La2AlSi2 (Immm)

La2AlSi2 was built from Sc2AlSi2 (Immm) by replacing Sc by La.

Our DFT code relaxed the cell in r2SCAN, with our DFT code's soft PAW datasets, plane waves to 500 eV, Gaussian smearing of 0.1 eV. A copy was also relaxed with the hybrid HSE06 (our DFT code) and PBEsol (our DFT code).

Computing times, on virtual CPUs of a shared AMD EPYC server
Method | k-points | One run
r2SCAN (our DFT code) | 12×12×12 | 2.4 min on 1 CPU
r2SCAN (VASP) | 12×12×12 | not given
PBEsol (our DFT code) | 12×12×12 | 67 s on 1 CPU
r2SCAN+SOC (our DFT code) | 12×12×12 | 2 min on 2 CPUs
HSE06 (our DFT code) | 10×10×10 | 91 s on 8 CPUs
One run is the wall time to compute the 5-atom cell from scratch, at fixed geometry with those k-points, plus any analysis of its bands, orbitals and charges, which differs between methods.

HSE06 tends to make a metal's bands too wide and its moments too large, so a GGA is often nearer to measurement. The density of states is a broadened average over interpolated bands, and can be 20% or more from the value at the Fermi level itself.

The crystal is orthorhombic (Immm). Its primitive cell in JSON:
{"lattice_angstrom": [[-2.1297, 2.9049, 4.7674], [2.1297, -2.9049, 4.7674], [2.1297, 2.9049, -4.7674]], "species": ["Al", "Si", "Si", "La", "La"], "fractional": [[0.0, 0.5, 0.5], [0.2908, 0.0, 0.2908], [0.7092, 0.0, 0.7092], [0.2902, 0.2902, 0.0], [0.7098, 0.7098, 0.0]]}

Property | Method and value
Formation energy (eV/atom) | r2SCAN gives −0.686, HSE06 gives −0.724, PBEsol gives −0.676
Volume per atom (Å³) | r2SCAN gives 23.60, HSE06 gives 23.41, PBEsol gives 22.69
Bulk modulus (GPa) | r2SCAN gives 73, HSE06 gives 76, PBEsol gives 76
Density of states at E_F (states/eV per atom) | r2SCAN gives 0.65, HSE06 gives 0.52, PBEsol gives 0.77
Shear modulus (GPa) | r2SCAN gives 49, HSE06 gives 54, PBEsol gives 48
Debye temperature from elasticity (K) | r2SCAN gives 355, HSE06 gives 373, PBEsol gives 352

It has no band gap in r2SCAN. It has none in HSE06 either. GAM in the program VASP disagrees on the formation energy, giving −0.447 eV/atom.

At 0 K, PBEsol finds no imaginary vibration at the zone centre.